Relaxed structures: ScZr4Ni5Sn5

One point defect at a time was put into ScZr4Ni5Sn5: Zr vacancy (site 4 of 4); Sn vacancy (site 3 of 5); Zr-on-Sn antisite (site 3 of 5). The perfect cell has 45 atoms. Its lattice was held, and the atoms relaxed.

ScZr4Ni5Sn5 (R3m), relaxed in r2SCAN:
{"group": "R3m", "cell": {"a": 4.324, "c": 53.073}, "sites": [["Ni", "3a", 0, 0, 0.0504], ["Ni", "3a", 0, 0, 0.2495], ["Ni", "3a", 0, 0, 0.4499], ["Ni", "3a", 0, 0, 0.6489], ["Ni", "3a", 0, 0, 0.8496], ["Sc", "3a", 0, 0, 0.0003], ["Sn", "3a", 0, 0, 0.0999], ["Sn", "3a", 0, 0, 0.2997], ["Sn", "3a", 0, 0, 0.4997], ["Sn", "3a", 0, 0, 0.6995], ["Sn", "3a", 0, 0, 0.8995], ["Zr", "3a", 0, 0, 0.1996], ["Zr", "3a", 0, 0, 0.3996], ["Zr", "3a", 0, 0, 0.5994], ["Zr", "3a", 0, 0, 0.7997]]}

ScZr4Ni5Sn5 (R3m), relaxed in PBEsol:
{"group": "R3m", "cell": {"a": 4.293, "c": 52.672}, "sites": [["Ni", "3a", 0, 0, 0.1504], ["Ni", "3a", 0, 0, 0.351], ["Ni", "3a", 0, 0, 0.5501], ["Ni", "3a", 0, 0, 0.7505], ["Ni", "3a", 0, 0, 0.9497], ["Sc", "3a", 0, 0, 0.9997], ["Sn", "3a", 0, 0, 0.1005], ["Sn", "3a", 0, 0, 0.3005], ["Sn", "3a", 0, 0, 0.5003], ["Sn", "3a", 0, 0, 0.7003], ["Sn", "3a", 0, 0, 0.9001], ["Zr", "3a", 0, 0, 0.2003], ["Zr", "3a", 0, 0, 0.4006], ["Zr", "3a", 0, 0, 0.6004], ["Zr", "3a", 0, 0, 0.8004]]}

ScZr4Ni5Sn5 (R3m), relaxed in r2SCAN+rVV10:
{"group": "R3m", "cell": {"a": 4.31, "c": 52.894}, "sites": [["Ni", "3a", 0, 0, 0.1504], ["Ni", "3a", 0, 0, 0.3511], ["Ni", "3a", 0, 0, 0.5501], ["Ni", "3a", 0, 0, 0.7505], ["Ni", "3a", 0, 0, 0.9497], ["Sc", "3a", 0, 0, 0.9997], ["Sn", "3a", 0, 0, 0.1005], ["Sn", "3a", 0, 0, 0.3005], ["Sn", "3a", 0, 0, 0.5003], ["Sn", "3a", 0, 0, 0.7003], ["Sn", "3a", 0, 0, 0.9001], ["Zr", "3a", 0, 0, 0.2003], ["Zr", "3a", 0, 0, 0.4006], ["Zr", "3a", 0, 0, 0.6004], ["Zr", "3a", 0, 0, 0.8004]]}

A neutral Zr vacancy (site 4 of 4) in ScZr4Ni5Sn5 (R3m), 45-atom cell, relaxed in r2SCAN:
44
Lattice="0 -7.4901 0 -6.4866 -3.745 0 2.1622 -1.2483 -17.691" pbc="T T T"
Ni -4.324 -9.984 -16.741
Ni -2.16 -6.243 -16.741
Ni -0.002 -2.498 -16.741
Sn -4.325 -7.485 -15.902
Sn 0.006 -7.494 -15.902
Sn -2.167 -3.747 -15.902
Zr -4.325 -9.976 -14.113
Zr -2.153 -6.247 -14.116
Zr -0.009 -2.502 -14.113
Ni -4.324 -7.479 -13.228
Ni 0.009 -7.496 -13.228
Ni -2.172 -3.751 -13.228
Sn -2.162 -8.738 -12.354
Sn -4.324 -4.994 -12.358
Sn 0 -4.993 -12.354
Zr -4.325 -7.504 -10.575
Zr -0.012 -7.483 -10.575
Zr -2.15 -3.738 -10.575
Ni -2.162 -8.738 -9.711
Ni -4.324 -4.993 -9.669
Ni 0 -4.993 -9.711
Sn -4.325 -10.023 -8.828
Sn -2.193 -6.224 -8.828
Sn 0.031 -2.479 -8.828
Zr -2.162 -8.739 -7.115
Zr 0 -4.993 -7.115
Ni -4.324 -10.03 -6.212
Ni -2.199 -6.22 -6.213
Ni 0.037 -2.475 -6.212
Sn -4.324 -7.454 -5.321
Sn 0.032 -7.508 -5.322
Sn -2.193 -3.763 -5.321
Zr -4.325 -9.99 -3.502
Zr -2.165 -6.24 -3.502
Zr 0.003 -2.495 -3.502
Ni -4.324 -7.493 -2.698
Ni -0.002 -7.489 -2.698
Ni -2.16 -3.744 -2.698
Sn -2.163 -8.739 -1.733
Sn -4.323 -4.994 -1.731
Sn 0 -4.992 -1.733
Sc -4.324 -7.49 -0.007
Sc 0 -7.49 -0.011
Sc -2.162 -3.745 -0.007

A neutral Zr vacancy (site 4 of 4) in ScZr4Ni5Sn5 (R3m), 45-atom cell, relaxed in PBEsol:
44
Lattice="0 -7.4362 0 -6.44 -3.7181 0 2.1467 -1.2394 -17.5575" pbc="T T T"
Ni -4.293 -9.913 -16.622
Ni -2.145 -6.198 -16.623
Ni -0.002 -2.48 -16.622
Sn -4.295 -7.432 -15.782
Sn 0.006 -7.44 -15.782
Sn -2.151 -3.719 -15.782
Zr -4.294 -9.906 -14.006
Zr -2.139 -6.201 -14.008
Zr -0.008 -2.483 -14.006
Ni -4.293 -7.427 -13.131
Ni 0.007 -7.44 -13.131
Ni -2.154 -3.722 -13.131
Sn -2.147 -8.675 -12.259
Sn -4.293 -4.958 -12.263
Sn -0.001 -4.958 -12.259
Zr -4.294 -7.449 -10.494
Zr -0.011 -7.43 -10.494
Zr -2.136 -3.712 -10.494
Ni -2.147 -8.676 -9.635
Ni -4.293 -4.958 -9.608
Ni 0 -4.957 -9.635
Sn -4.294 -9.957 -8.754
Sn -2.183 -6.176 -8.754
Sn 0.036 -2.457 -8.754
Zr -2.147 -8.676 -7.05
Zr 0 -4.957 -7.05
Ni -4.293 -9.937 -6.156
Ni -2.165 -6.186 -6.157
Ni 0.019 -2.468 -6.156
Sn 0.046 -7.463 -5.289
Sn -4.293 -7.384 -5.288
Sn -2.191 -3.744 -5.288
Zr -4.294 -9.911 -3.48
Zr -2.142 -6.199 -3.481
Zr -0.004 -2.481 -3.48
Ni -4.293 -7.438 -2.673
Ni -0.001 -7.436 -2.672
Ni -2.145 -3.717 -2.673
Sn -2.148 -8.676 -1.724
Sn -4.292 -4.958 -1.725
Sn 0 -4.956 -1.724
Sc -4.293 -7.434 -0.009
Sc -6.438 -3.719 -0.013
Sc -2.149 -3.719 -0.009

A neutral Zr vacancy (site 4 of 4) in ScZr4Ni5Sn5 (R3m), 45-atom cell, relaxed in r2SCAN+rVV10:
44
Lattice="0 -7.4658 0 -6.4656 -3.7329 0 2.1552 -1.2443 -17.6313" pbc="T T T"
Ni -4.31 -9.952 -16.686
Ni -2.153 -6.223 -16.686
Ni -0.002 -2.49 -16.686
Sn -4.311 -7.46 -15.85
Sn 0.006 -7.469 -15.85
Sn -2.16 -3.735 -15.85
Zr -4.311 -9.944 -14.065
Zr -2.146 -6.227 -14.068
Zr -0.009 -2.494 -14.065
Ni -4.31 -7.454 -13.183
Ni 0.01 -7.471 -13.183
Ni -2.165 -3.739 -13.183
Sn -2.155 -8.71 -12.312
Sn -4.31 -4.977 -12.313
Sn 0 -4.977 -12.312
Zr -4.311 -7.481 -10.538
Zr -0.013 -7.458 -10.538
Zr -2.142 -3.725 -10.538
Ni -2.155 -8.71 -9.678
Ni 0 -4.977 -9.678
Ni -4.31 -4.977 -9.629
Sn -4.311 -9.992 -8.797
Sn -2.187 -6.203 -8.797
Sn 0.032 -2.47 -8.797
Zr -2.155 -8.71 -7.089
Zr 0 -4.977 -7.089
Ni -4.31 -10.004 -6.194
Ni -2.198 -6.197 -6.194
Ni 0.043 -2.464 -6.194
Sn 0.031 -7.484 -5.305
Sn -4.31 -7.43 -5.305
Sn -2.186 -3.751 -5.305
Zr -4.311 -9.958 -3.491
Zr -2.157 -6.22 -3.491
Zr 0.003 -2.487 -3.491
Ni -4.31 -7.469 -2.689
Ni -0.002 -7.464 -2.688
Ni -2.153 -3.732 -2.689
Sn -2.156 -8.711 -1.726
Sn -4.309 -4.978 -1.725
Sn 0 -4.976 -1.726
Sc -4.31 -7.466 -0.007
Sc 0 -7.466 -0.011
Sc -2.155 -3.733 -0.007

A neutral Sn vacancy (site 3 of 5) in ScZr4Ni5Sn5 (R3m), 45-atom cell, relaxed in r2SCAN:
44
Lattice="0 -7.4901 0 -6.4866 -3.745 0 2.1622 -1.2483 -17.691" pbc="T T T"
Ni -4.324 -9.987 -16.741
Ni -2.162 -6.242 -16.743
Ni 0 -2.497 -16.741
Sn -4.327 -7.492 -15.915
Sn 0.003 -7.492 -15.919
Sn -2.162 -3.742 -15.915
Zr -4.325 -9.987 -14.138
Zr -2.162 -6.242 -14.146
Zr 0 -2.496 -14.138
Ni -4.333 -7.495 -13.22
Ni 0.009 -7.495 -13.222
Ni -2.162 -3.735 -13.22
Sn -2.162 -8.714 -12.374
Sn -4.303 -5.006 -12.374
Sn -0.021 -5.005 -12.374
Zr -4.359 -7.51 -10.603
Zr 0.036 -7.511 -10.604
Zr -2.162 -3.704 -10.603
Ni -2.162 -8.79 -9.732
Ni -4.369 -4.968 -9.732
Ni 0.044 -4.968 -9.732
Sn -4.324 -9.987 -8.788
Sn 0 -2.497 -8.788
Zr -2.162 -8.728 -7.049
Zr -4.316 -4.998 -7.049
Zr -0.009 -4.999 -7.049
Ni -4.324 -9.987 -6.197
Ni 0 -2.497 -6.197
Ni -2.162 -6.242 -6.138
Sn -4.347 -7.503 -5.306
Sn 0.023 -7.503 -5.306
Sn -2.163 -3.719 -5.306
Zr -4.324 -9.986 -3.502
Zr -2.162 -6.242 -3.543
Zr -0.001 -2.497 -3.502
Ni -4.323 -7.489 -2.687
Ni -0.001 -7.489 -2.687
Ni -2.163 -3.747 -2.687
Sn -2.162 -8.729 -1.731
Sn -4.316 -4.998 -1.734
Sn -0.008 -4.998 -1.731
Sc -4.328 -7.491 -0.011
Sc -6.482 -3.747 -0.011
Sc -2.163 -3.742 -0.011

A neutral Sn vacancy (site 3 of 5) in ScZr4Ni5Sn5 (R3m), 45-atom cell, relaxed in PBEsol:
44
Lattice="0 -7.4362 0 -6.44 -3.7181 0 2.1467 -1.2394 -17.5575" pbc="T T T"
Ni -4.293 -9.915 -16.621
Ni -2.147 -6.197 -16.622
Ni 0 -2.479 -16.621
Sn -4.295 -7.437 -15.792
Sn 0.002 -7.437 -15.796
Sn -2.147 -3.716 -15.792
Zr -4.294 -9.915 -14.025
Zr -2.146 -6.197 -14.032
Zr 0 -2.478 -14.025
Ni -4.3 -7.44 -13.121
Ni 0.007 -7.44 -13.123
Ni -2.147 -3.71 -13.121
Sn -2.147 -8.656 -12.278
Sn -4.276 -4.967 -12.278
Sn -0.017 -4.967 -12.278
Zr -4.32 -7.452 -10.514
Zr 0.028 -7.452 -10.515
Zr -2.147 -3.687 -10.514
Ni -2.146 -8.718 -9.654
Ni -4.33 -4.936 -9.654
Ni 0.037 -4.936 -9.654
Sn -4.293 -9.915 -8.723
Sn 0 -2.479 -8.723
Zr -2.147 -8.658 -7.003
Zr -4.279 -4.966 -7.003
Zr -0.015 -4.966 -7.003
Ni -4.293 -9.915 -6.149
Ni -2.147 -6.197 -6.1
Ni 0 -2.479 -6.149
Sn -4.318 -7.45 -5.269
Sn 0.025 -7.45 -5.268
Sn -2.147 -3.69 -5.269
Zr -4.293 -9.914 -3.48
Zr -2.146 -6.197 -3.524
Zr -0.001 -2.479 -3.48
Ni -4.292 -7.435 -2.664
Ni -0.001 -7.436 -2.664
Ni -2.147 -3.72 -2.664
Sn -2.147 -8.666 -1.721
Sn -4.285 -4.962 -1.724
Sn -0.009 -4.962 -1.721
Sc -4.297 -7.438 -0.012
Sc -6.436 -3.72 -0.012
Sc -2.147 -3.714 -0.012

A neutral Sn vacancy (site 3 of 5) in ScZr4Ni5Sn5 (R3m), 45-atom cell, relaxed in r2SCAN+rVV10:
44
Lattice="0 -7.4658 0 -6.4656 -3.7329 0 2.1552 -1.2443 -17.6313" pbc="T T T"
Ni -4.31 -9.955 -16.687
Ni -2.155 -6.222 -16.688
Ni 0 -2.488 -16.687
Sn -4.313 -7.467 -15.862
Sn 0.002 -7.467 -15.866
Sn -2.155 -3.73 -15.862
Zr -4.311 -9.955 -14.089
Zr -2.155 -6.222 -14.096
Zr 0 -2.488 -14.089
Ni -4.318 -7.47 -13.176
Ni 0.008 -7.47 -13.177
Ni -2.155 -3.724 -13.176
Sn -2.155 -8.688 -12.332
Sn -4.291 -4.989 -12.332
Sn -0.019 -4.988 -12.332
Zr -4.341 -7.483 -10.563
Zr 0.031 -7.484 -10.564
Zr -2.155 -3.698 -10.563
Ni -2.155 -8.757 -9.697
Ni -4.351 -4.954 -9.697
Ni 0.041 -4.954 -9.697
Sn -4.31 -9.954 -8.759
Sn 0 -2.489 -8.759
Zr -2.155 -8.696 -7.029
Zr -4.298 -4.984 -7.028
Zr -0.012 -4.984 -7.029
Ni -4.31 -9.954 -6.176
Ni 0 -2.489 -6.176
Ni -2.155 -6.221 -6.121
Sn -4.334 -7.479 -5.289
Sn 0.024 -7.48 -5.289
Sn -2.156 -3.705 -5.289
Zr -4.31 -9.954 -3.491
Zr -2.155 -6.222 -3.533
Zr -0.001 -2.489 -3.491
Ni -4.309 -7.464 -2.677
Ni -0.001 -7.465 -2.677
Ni -2.156 -3.735 -2.677
Sn -2.155 -8.7 -1.725
Sn -4.302 -4.982 -1.728
Sn -0.009 -4.982 -1.725
Sc -4.314 -7.467 -0.012
Sc -6.461 -3.735 -0.012
Sc -2.156 -3.729 -0.012

A neutral Zr-on-Sn antisite (site 3 of 5) in ScZr4Ni5Sn5 (R3m), 45-atom cell, relaxed in r2SCAN:
45
Lattice="0 -7.4901 0 -6.4866 -3.745 0 2.1622 -1.2483 -17.691" pbc="T T T"
Ni -4.323 -9.986 -16.751
Ni -2.164 -6.241 -16.752
Ni 0 -2.498 -16.751
Sn -4.325 -7.491 -15.928
Sn 0.001 -7.491 -15.929
Sn -2.162 -3.744 -15.928
Zr -4.324 -9.986 -14.151
Zr -2.163 -6.241 -14.161
Zr 0 -2.497 -14.151
Ni -4.326 -7.491 -13.258
Ni 0.002 -7.491 -13.259
Ni -2.162 -3.743 -13.258
Sn -2.162 -8.724 -12.39
Sn -4.312 -5.001 -12.39
Sn -0.013 -5.001 -12.39
Zr -4.36 -7.51 -10.652
Zr 0.035 -7.51 -10.652
Zr -2.162 -3.704 -10.652
Ni -2.162 -8.635 -9.689
Ni -4.235 -5.045 -9.689
Ni -0.089 -5.045 -9.689
Sn -4.324 -9.987 -8.832
Zr -2.162 -6.242 -8.8
Sn 0 -2.497 -8.832
Zr -2.162 -8.813 -7.01
Zr -4.389 -4.956 -7.011
Zr 0.065 -4.956 -7.01
Ni -2.162 -6.242 -6.271
Ni -4.324 -9.987 -6.164
Ni 0 -2.497 -6.164
Sn -4.298 -7.475 -5.274
Sn -0.026 -7.475 -5.274
Sn -2.162 -3.775 -5.274
Zr -4.324 -9.986 -3.501
Zr -2.162 -6.242 -3.456
Zr 0 -2.497 -3.501
Ni -4.321 -7.488 -2.663
Ni -0.004 -7.488 -2.663
Ni -2.163 -3.749 -2.663
Sn -2.162 -8.742 -1.724
Sn -4.328 -4.991 -1.727
Sn 0.003 -4.991 -1.724
Sc -4.323 -7.489 -0.009
Sc -0.001 -7.49 -0.009
Sc -2.163 -3.746 -0.009

A neutral Zr-on-Sn antisite (site 3 of 5) in ScZr4Ni5Sn5 (R3m), 45-atom cell, relaxed in PBEsol:
45
Lattice="0 -7.4362 0 -6.44 -3.7181 0 2.1467 -1.2394 -17.5575" pbc="T T T"
Ni -4.292 -9.914 -16.628
Ni -2.148 -6.196 -16.63
Ni 0 -2.48 -16.628
Sn -4.294 -7.437 -15.808
Sn 0.001 -7.437 -15.81
Sn -2.147 -3.717 -15.808
Zr -2.147 -6.197 -14.055
Zr -4.293 -9.915 -14.043
Zr 0 -2.479 -14.043
Ni -4.296 -7.438 -13.156
Ni 0.003 -7.438 -13.157
Ni -2.147 -3.714 -13.156
Sn -2.147 -8.657 -12.298
Sn -4.277 -4.967 -12.298
Sn -0.016 -4.967 -12.298
Zr -4.337 -7.461 -10.569
Zr 0.043 -7.461 -10.57
Zr -2.147 -3.668 -10.569
Ni -2.147 -8.574 -9.615
Ni -4.205 -5.008 -9.615
Ni -0.088 -5.008 -9.615
Sn -4.293 -9.915 -8.758
Sn 0 -2.479 -8.758
Zr -2.146 -6.197 -8.741
Zr -2.147 -8.744 -6.958
Zr -4.352 -4.924 -6.958
Zr 0.059 -4.923 -6.958
Ni -2.147 -6.197 -6.225
Ni -4.293 -9.915 -6.116
Ni 0 -2.479 -6.116
Sn -4.272 -7.424 -5.233
Sn -0.021 -7.424 -5.233
Sn -2.147 -3.743 -5.233
Zr -4.293 -9.915 -3.474
Zr 0 -2.479 -3.474
Zr -2.146 -6.197 -3.44
Ni -4.29 -7.434 -2.642
Ni -0.004 -7.434 -2.642
Ni -2.147 -3.723 -2.642
Sn -2.147 -8.678 -1.712
Sn -4.296 -4.956 -1.714
Sn 0.002 -4.956 -1.712
Sc -4.292 -7.435 -0.009
Sc -0.001 -7.436 -0.009
Sc -2.147 -3.719 -0.009

A neutral Zr-on-Sn antisite (site 3 of 5) in ScZr4Ni5Sn5 (R3m), 45-atom cell, relaxed in r2SCAN+rVV10:
45
Lattice="0 -7.4658 0 -6.4656 -3.7329 0 2.1552 -1.2443 -17.6313" pbc="T T T"
Ni -4.309 -9.954 -16.696
Ni -2.157 -6.221 -16.697
Ni 0 -2.49 -16.696
Sn -4.311 -7.466 -15.875
Sn 0.001 -7.466 -15.877
Sn -2.155 -3.732 -15.875
Zr -4.31 -9.954 -14.103
Zr -2.156 -6.221 -14.113
Zr 0 -2.489 -14.103
Ni -4.312 -7.467 -13.213
Ni 0.002 -7.467 -13.215
Ni -2.155 -3.731 -13.213
Sn -2.155 -8.695 -12.349
Sn -4.297 -4.985 -12.349
Sn -0.013 -4.985 -12.349
Zr -4.347 -7.487 -10.615
Zr 0.037 -7.487 -10.616
Zr -2.155 -3.69 -10.615
Ni -2.155 -8.609 -9.656
Ni -4.223 -5.028 -9.656
Ni -0.087 -5.028 -9.656
Sn -4.31 -9.954 -8.801
Zr -2.155 -6.222 -8.771
Sn 0 -2.488 -8.801
Zr -2.155 -8.784 -6.986
Zr -4.374 -4.941 -6.987
Zr 0.064 -4.94 -6.986
Ni -2.155 -6.222 -6.247
Ni -4.31 -9.954 -6.142
Ni 0 -2.489 -6.142
Sn -4.285 -7.451 -5.255
Sn -0.025 -7.451 -5.255
Sn -2.155 -3.763 -5.255
Zr -4.31 -9.954 -3.489
Zr 0 -2.489 -3.489
Zr -2.155 -6.222 -3.447
Ni -4.307 -7.463 -2.653
Ni -0.004 -7.464 -2.653
Ni -2.155 -3.737 -2.653
Sn -2.155 -8.714 -1.718
Sn -4.314 -4.975 -1.72
Sn 0.003 -4.975 -1.718
Sc -4.309 -7.465 -0.009
Sc -0.001 -7.465 -0.009
Sc -2.156 -3.734 -0.009
